MnNi4Zn3O8 (C2/m)

The starting structure is that of Li3FeNi4O8 (C2/m), with Fe replaced by Mn, and Li replaced by Zn.

VASP relaxed the atoms and the lattice in PBE+U, with PBE PAW potentials (O, Mn_pv, Ni_pv, Zn), a 520 eV cutoff, Gaussian smearing of 0.05 eV, U = 3.9 eV on Mn d, U = 6.2 eV on Ni d and 5×5×5 k-points along the computed cell's own vectors. r2SCAN was run once at that geometry, with no U, from the same starting spins. The spins are collinear and spin–orbit coupling is left out, so no moment has an orbital part. An atom's moment is the part within a sphere round it, so the atoms' moments needn't add up to the cell's. In a test, such moments on V to Ni lay typically 0.2 to 0.4 μB from measured ordered moments. In a test, a search of spin orders like the one below ended with antiparallel spins for three in four known antiferromagnets, and with parallel ones for seven in eight ferromagnets.

Computing times, on virtual CPUs of a shared server
Method | k-points | Work | Runs | Total CPU time
PBE+U (VASP) | 5×5×5 | 1 cell of 16 atoms, relaxed | 6 | 3.8 h
r2SCAN (VASP) | 5×5×5 | 1 cell of 16 atoms, fixed geometry | 1 | 80 min
A total includes any relaxation, mostly from another method's geometry, and further runs for band edges, spin states, other properties or references, whose cells and meshes can differ.

The PBE+U formation energy is against the pure elements, each relaxed by the same method but with no U on Mn or Ni. It includes the fitted corrections of Wang et al. (2021) that the Materials Project uses: −0.687 eV for each O, −1.668 eV for each Mn and −2.541 eV for each Ni. In a test on known compounds, such values lay typically 0.05 eV per atom from measured enthalpies, and over 0.18 in one case of ten. It doesn't show whether the crystal is stable against other compounds.

The crystal is monoclinic (C2/m). Its 16-atom cell in POSCAR format:
MnNi4Zn3O8
1.0
5.2646 -3.04 -0.0391
5.2646 3.04 -0.0391
-3.4729 0 4.9905
O Mn Ni Zn
8 1 4 3
Direct
0.247 0.247 0.7509
0.7549 0.249 0.749
0.249 0.7549 0.749
0.7501 0.7501 0.754
0.2499 0.2499 0.246
0.751 0.2451 0.251
0.2451 0.751 0.251
0.753 0.753 0.2491
0.5 0.5 0
0.5 0.5 0.5
0 0 0
0.5 0 0
0 0.5 0
0.5 0 0.5
0 0 0.5
0 0.5 0.5

Spin moments in μB, in the same order of atoms:
PBE+U: 0.03 0.00 0.06 0.00 0.00 0.06 0.00 0.03 4.59 1.76 −1.75 1.78 −1.78 −0.03 0.03 0.03
r2SCAN: 0.04 −0.01 0.09 0.00 0.00 0.09 −0.01 0.04 4.50 1.60 −1.60 1.67 −1.66 −0.04 0.03 0.04

Net spin moment of the 16-atom cell: PBE+U gives 5.00 μB, r2SCAN gives 5.00 μB
Formation energy: PBE+U gives −1.461 eV/atom
Volume: PBE+U gives 9.93 Å³ per atom

In PBE+U the state given has antiparallel spins that don't cancel, and a gap at the computed k-points. Its spins started with sizes of 5 μB on Mn and 3 μB on Ni. The crystal was first relaxed from a start with parallel spins, and two other patterns of signs were then tried at that geometry. The lower lay 24 meV per atom of Mn or Ni below the first state, so it was relaxed in its turn and is the one given. The first had parallel spins, with a net moment of 13.00 μB for this cell. An order that wasn't tried may lie lower. The relaxation kept the symmetry of the atoms and their starting spins. Any distortions of under 0.02 Å were then averaged out.